W2Co4CuNi (P4/nmm)

This crystal was modelled from WRh2Cu (I4/mmm) by making a 2 + 2 superlattice of Cu and Ni (001) planes, then replacing Rh by Co.

VASP relaxed the cell in r2SCAN, with PBE PAW potentials (Co, Ni, Cu, W_sv), a 500 eV cutoff, Gaussian smearing of 0.1 eV. A copy was also relaxed with PBEsol (VASP) and the machine-learned potential MACE-MPA-0.

Computing times, on virtual CPUs of a shared Intel Xeon server
Method | k-points | One run
r2SCAN (VASP) | 9×9×2 | not given
r2SCAN (GPAW) | 9×9×2 | 13 min on 8 CPUs
PBEsol (VASP) | 9×9×2 | not given
MACE-MPA-0 | n/a | under 1 s on 1 CPU
One run is the wall time to compute the 16-atom cell from scratch, at fixed geometry with those k-points, plus any analysis of its bands, orbitals and charges, which differs between methods.

The properties listed below are for a state with no moment on Co or Ni. The density of states is a broadened average over interpolated bands, and can be 20% or more from the value at the Fermi level itself.

Method | Formation energy (eV/atom) | Volume per atom (Å³) | Bulk modulus (GPa) | Density of states within 0.4 eV of E_F (states/eV per atom)
r2SCAN | 0.143 | 11.56 | n/a | 0.82
PBEsol | −0.028 | 11.44 | n/a | 0.93
MACE-MPA-0 | 0.025 | 11.85 | 256 | n/a

It has no band gap in r2SCAN, and the states at the Fermi level are mainly Co d.

At 0 K, MACE-MPA-0 finds no imaginary vibration in a supercell of 64 atoms. In r2SCAN it is unstable against its elements.

The crystal is tetragonal, P4/nmm (No. 129, origin choice 1), with a = 3.665 Å, c = 13.773 Å. Its sites are Ni 2c (1/2, 0, 0.3751); Cu 2c (0, 1/2, 0.1252); Co 2b (0, 0, 1/2), 2a (0, 0, 0), 4f (0, 0, 0.2499); W 2c (0, 1/2, 0.3751), 2c (1/2, 0, 0.1252).